Relaxed structures: SmS2

The crystal structure of SmS2 was changed from P21/c to Pbcm, P4/nmm or octahedral (1T). The composition was held, and the atoms and the lattice relaxed within each structure's symmetry.

SmS2 (P21/c), spin-polarized, relaxed in rVV10:
{"group": "P2_1/c", "cell": {"a": 8.275, "b": 4.019, "c": 7.938, "beta": 90.17}, "sites": [["S", "4e", 0.1369, 0.7432, 0.1241], ["S", "4e", 0.4978, 0.6646, 0.3939], ["Sm", "4e", 0.2141, 0.2312, 0.371]]}

SmS2 (Pbcm), spin-polarized, relaxed in rVV10:
{"group": "Pbcm", "cell": {"a": 6.966, "b": 7.628, "c": 5.256}, "sites": [["S", "4c", 0.4347, 0.75, 0], ["S", "4d", 0.1243, 0.0957, 0.75], ["Sm", "4d", 0.2465, 0.0496, 0.25]]}

SmS2 (P4/nmm), spin-polarized, unstable to distortion according to a learned potential, relaxed in rVV10:
{"group": "P4/nmm", "origin": 2, "cell": {"a": 3.941, "c": 8.298}, "sites": [["S", "2a", 0.25, 0.75, 0], ["S", "2c", 0.25, 0.25, 0.3635], ["Sm", "2c", 0.25, 0.25, 0.7172]]}
